Hexagonal HfNbAl3C4 from first principles

This crystal was built from HfZrAl3C4 (P-6m2; itself made from Hf2Al3C4 by substitution) by replacing Zr by Nb.

We optimised the atoms and lattice with plane-wave PBEsol, keeping the symmetry. For comparison we relaxed it with the machine-learned potential PET-OMat-S.

Computing times, on virtual CPUs of a shared Intel Xeon (Granite Rapids) server
Method | k-points | One run
PBEsol | 12×12×2 | 2.8 min on 1 CPU
PET-OMat-S | n/a | under 1 s on 1 CPU
One run is the wall time to compute the 18-atom cell from scratch, at fixed geometry with those k-points, plus any analysis of its bands, orbitals and charges, which differs between methods.

The density of states is a broadened average over interpolated bands, and can be 20% or more from the value at the Fermi level itself. The formation energy's elemental references include diamond-cubic C.

Formation energy (eV/atom): PBEsol gives −0.417, PET-OMat-S gives −0.412
Volume per atom (Å³): PBEsol gives 11.33, PET-OMat-S gives 11.60
Bulk modulus (GPa): PET-OMat-S gives 196
Density of states within 0.4 eV of E_F (states/eV per atom): PBEsol gives 0.14

It has no band gap in PBEsol, and the states at the Fermi level are mainly Nb d and C p.

At 0 K, PET-OMat-S finds it unstable, with imaginary vibration in a supercell of 72 atoms (down to 67i cm⁻¹).

The crystal is hexagonal (P-6m2). Its primitive cell in POSCAR format:
HfNbAl3C4
1.0
3.2965 0 0
-1.6482 2.8548 0
0 0 21.6774
C Al Nb Hf
8 6 2 2
Direct
0.6667 0.3333 0.3759
0.3333 0.6667 0.1257
0 0 0
0.3333 0.6667 0.8743
0 0 0.7468
0.6667 0.3333 0.6241
0 0 0.2532
0 0 0.5
0 0 0.9068
0 0 0.0932
0 0 0.593
0 0 0.407
0.6667 0.3333 0.5
0.3333 0.6667 0
0.3333 0.6667 0.6921
0.3333 0.6667 0.3079
0.6667 0.3333 0.8038
0.6667 0.3333 0.1962